Relaxed structures: V5S8

In V5S8, one V atom in 10 (site 1 of 3) was replaced by Zr, Hf or Bi. All runs used one cell of 26 atoms, in which the atoms and the lattice relaxed.

Zr substituting for V (site 1 of 3) in V5S8 (C2/m), 1 in 10, spin-polarized, relaxed in r2SCAN:
{"group": "P2/m", "cell": {"a": 8.136, "b": 6.997, "c": 8.347, "beta": 91.05}, "sites": [["S", "2m", 0.209, 0, 0.5593], ["S", "2m", 0.3133, 0, 0.9921], ["S", "2n", 0.1979, 0.5, 0.509], ["S", "2n", 0.2873, 0.5, 0.9459], ["S", "4o", 0.0489, 0.2504, 0.2173], ["S", "4o", 0.4565, 0.2572, 0.2885], ["V", "1h", 0.5, 0.5, 0.5], ["V", "2j", 0.5, 0.2833, 0], ["V", "2k", 0, 0.229, 0.5], ["V", "2m", 0.2495, 0, 0.29], ["V", "2n", 0.2637, 0.5, 0.2202], ["Zr", "1a", 0, 0, 0]]}

Zr substituting for V (site 1 of 3) in V5S8 (C2/m), 1 in 10, spin-polarized, relaxed in PBEsol:
{"group": "P2/m", "cell": {"a": 7.905, "b": 6.548, "c": 8.176, "beta": 91.88}, "sites": [["S", "2m", 0.2234, 0, 0.4407], ["S", "2m", 0.3172, 0, 0.0104], ["S", "2n", 0.1956, 0.5, 0.4858], ["S", "2n", 0.2746, 0.5, 0.0522], ["S", "4o", 0.0428, 0.2594, 0.7788], ["S", "4o", 0.4667, 0.2492, 0.7111], ["V", "1h", 0.5, 0.5, 0.5], ["V", "2j", 0.5, 0.2986, 0], ["V", "2k", 0, 0.204, 0.5], ["V", "2m", 0.2341, 0, 0.7178], ["V", "2n", 0.2766, 0.5, 0.7731], ["Zr", "1a", 0, 0, 0]]}

Zr substituting for V (site 1 of 3) in V5S8 (C2/m), 1 in 10, spin-polarized, relaxed in r2SCAN0:
{"group": "P2/m", "cell": {"a": 8.168, "b": 7.023, "c": 8.382, "beta": 90.7}, "sites": [["S", "2m", 0.2106, 0, 0.5565], ["S", "2m", 0.31, 0, 0.9918], ["S", "2n", 0.2001, 0.5, 0.5113], ["S", "2n", 0.291, 0.5, 0.9543], ["S", "4o", 0.0475, 0.2467, 0.217], ["S", "4o", 0.4544, 0.2577, 0.289], ["V", "1h", 0.5, 0.5, 0.5], ["V", "2j", 0.5, 0.2759, 0], ["V", "2k", 0, 0.2335, 0.5], ["V", "2m", 0.245, 0, 0.2947], ["V", "2n", 0.2584, 0.5, 0.228], ["Zr", "1a", 0, 0, 0]]}

Hf substituting for V (site 1 of 3) in V5S8 (C2/m), 1 in 10, spin-polarized, relaxed in r2SCAN:
{"group": "P2/m", "cell": {"a": 8.112, "b": 6.995, "c": 8.329, "beta": 91.35}, "sites": [["Hf", "1a", 0, 0, 0], ["S", "2m", 0.2099, 0, 0.5597], ["S", "2m", 0.3115, 0, 0.9909], ["S", "2n", 0.1978, 0.5, 0.508], ["S", "2n", 0.2868, 0.5, 0.9441], ["S", "4o", 0.0476, 0.2491, 0.2157], ["S", "4o", 0.4564, 0.2573, 0.2884], ["V", "1h", 0.5, 0.5, 0.5], ["V", "2j", 0.5, 0.2833, 0], ["V", "2k", 0, 0.2291, 0.5], ["V", "2m", 0.2497, 0, 0.2901], ["V", "2n", 0.2628, 0.5, 0.2186]]}

Hf substituting for V (site 1 of 3) in V5S8 (C2/m), 1 in 10, spin-polarized, relaxed in PBEsol:
{"group": "P2/m", "cell": {"a": 7.882, "b": 6.549, "c": 8.155, "beta": 91.54}, "sites": [["Hf", "1a", 0, 0, 0], ["S", "2m", 0.2245, 0, 0.4399], ["S", "2m", 0.3156, 0, 0.0111], ["S", "2n", 0.1951, 0.5, 0.4866], ["S", "2n", 0.2742, 0.5, 0.0541], ["S", "4o", 0.0413, 0.2584, 0.7803], ["S", "4o", 0.4664, 0.2492, 0.711], ["V", "1h", 0.5, 0.5, 0.5], ["V", "2j", 0.5, 0.2988, 0], ["V", "2k", 0, 0.2035, 0.5], ["V", "2m", 0.2339, 0, 0.7172], ["V", "2n", 0.2758, 0.5, 0.7746]]}

Hf substituting for V (site 1 of 3) in V5S8 (C2/m), 1 in 10, spin-polarized, relaxed in HSE06:
{"group": "P2/m", "cell": {"a": 8.115, "b": 6.983, "c": 8.348, "beta": 90.7}, "sites": [["Hf", "1a", 0, 0, 0], ["S", "2m", 0.2095, 0, 0.5595], ["S", "2m", 0.3119, 0, 0.9945], ["S", "2n", 0.1983, 0.5, 0.5052], ["S", "2n", 0.2864, 0.5, 0.9481], ["S", "4o", 0.0476, 0.2485, 0.2164], ["S", "4o", 0.4554, 0.2588, 0.2882], ["V", "1h", 0.5, 0.5, 0.5], ["V", "2j", 0.5, 0.2827, 0], ["V", "2k", 0, 0.2313, 0.5], ["V", "2m", 0.245, 0, 0.2934], ["V", "2n", 0.2635, 0.5, 0.2188]]}

Hf substituting for V (site 1 of 3) in V5S8 (C2/m), 1 in 10, spin-polarized, relaxed in r2SCAN0:
{"group": "P2/m", "cell": {"a": 8.154, "b": 7.022, "c": 8.371, "beta": 90.95}, "sites": [["Hf", "1a", 0, 0, 0], ["S", "2m", 0.2122, 0, 0.5566], ["S", "2m", 0.3087, 0, 0.9915], ["S", "2n", 0.1999, 0.5, 0.5106], ["S", "2n", 0.2906, 0.5, 0.9532], ["S", "4o", 0.0467, 0.2454, 0.2159], ["S", "4o", 0.4542, 0.2577, 0.289], ["V", "1h", 0.5, 0.5, 0.5], ["V", "2j", 0.5, 0.2756, 0], ["V", "2k", 0, 0.2328, 0.5], ["V", "2m", 0.2452, 0, 0.295], ["V", "2n", 0.2576, 0.5, 0.2269]]}

Bi substituting for V (site 1 of 3) in V5S8 (C2/m), 1 in 10, spin-polarized, relaxed in r2SCAN:
{"group": "P2/m", "cell": {"a": 8.342, "b": 6.947, "c": 8.561, "beta": 92.04}, "sites": [["Bi", "1a", 0, 0, 0], ["S", "2m", 0.2022, 0, 0.4355], ["S", "2m", 0.3272, 0, 0.9891], ["S", "2n", 0.1965, 0.5, 0.488], ["S", "2n", 0.2901, 0.5, 0.0386], ["S", "4o", 0.0693, 0.2533, 0.7669], ["S", "4o", 0.464, 0.2577, 0.71], ["V", "1h", 0.5, 0.5, 0.5], ["V", "2j", 0.5, 0.2833, 0], ["V", "2k", 0, 0.2205, 0.5], ["V", "2m", 0.2573, 0, 0.7008], ["V", "2n", 0.2753, 0.5, 0.7691]]}

Bi substituting for V (site 1 of 3) in V5S8 (C2/m), 1 in 10, spin-polarized, relaxed in PBEsol:
{"group": "P2/m", "cell": {"a": 8.096, "b": 6.539, "c": 8.447, "beta": 94.83}, "sites": [["Bi", "1a", 0, 0, 0], ["S", "2m", 0.2154, 0, 0.4377], ["S", "2m", 0.3305, 0, 0.9898], ["S", "2n", 0.1965, 0.5, 0.4879], ["S", "2n", 0.2765, 0.5, 0.0375], ["S", "4o", 0.068, 0.2578, 0.7643], ["S", "4o", 0.4776, 0.2517, 0.7109], ["V", "1h", 0.5, 0.5, 0.5], ["V", "2j", 0.5, 0.3008, 0], ["V", "2k", 0, 0.2019, 0.5], ["V", "2m", 0.253, 0, 0.706], ["V", "2n", 0.2907, 0.5, 0.7688]]}

Bi substituting for V (site 1 of 3) in V5S8 (C2/m), 1 in 10, spin-polarized, relaxed in HSE06:
{"group": "P2/m", "cell": {"a": 8.35, "b": 6.934, "c": 8.599, "beta": 92.56}, "sites": [["Bi", "1a", 0, 0, 0], ["S", "2m", 0.2017, 0, 0.4429], ["S", "2m", 0.3264, 0, 0.9904], ["S", "2n", 0.1961, 0.5, 0.4895], ["S", "2n", 0.289, 0.5, 0.0339], ["S", "4o", 0.0686, 0.2517, 0.7679], ["S", "4o", 0.4634, 0.2602, 0.7101], ["V", "1h", 0.5, 0.5, 0.5], ["V", "2j", 0.5, 0.283, 0], ["V", "2k", 0, 0.2235, 0.5], ["V", "2m", 0.2567, 0, 0.7059], ["V", "2n", 0.2744, 0.5, 0.7695]]}

Bi substituting for V (site 1 of 3) in V5S8 (C2/m), 1 in 10, spin-polarized, relaxed in r2SCAN0:
{"group": "P2/m", "cell": {"a": 8.4, "b": 6.986, "c": 8.589, "beta": 91.95}, "sites": [["Bi", "1a", 0, 0, 0], ["S", "2m", 0.1988, 0, 0.4479], ["S", "2m", 0.3239, 0, 0.9983], ["S", "2n", 0.1991, 0.5, 0.484], ["S", "2n", 0.2925, 0.5, 0.0314], ["S", "4o", 0.0676, 0.2515, 0.7698], ["S", "4o", 0.4634, 0.2605, 0.7095], ["V", "1h", 0.5, 0.5, 0.5], ["V", "2j", 0.5, 0.2785, 0], ["V", "2k", 0, 0.2313, 0.5], ["V", "2m", 0.2605, 0, 0.7123], ["V", "2n", 0.2707, 0.5, 0.7643]]}
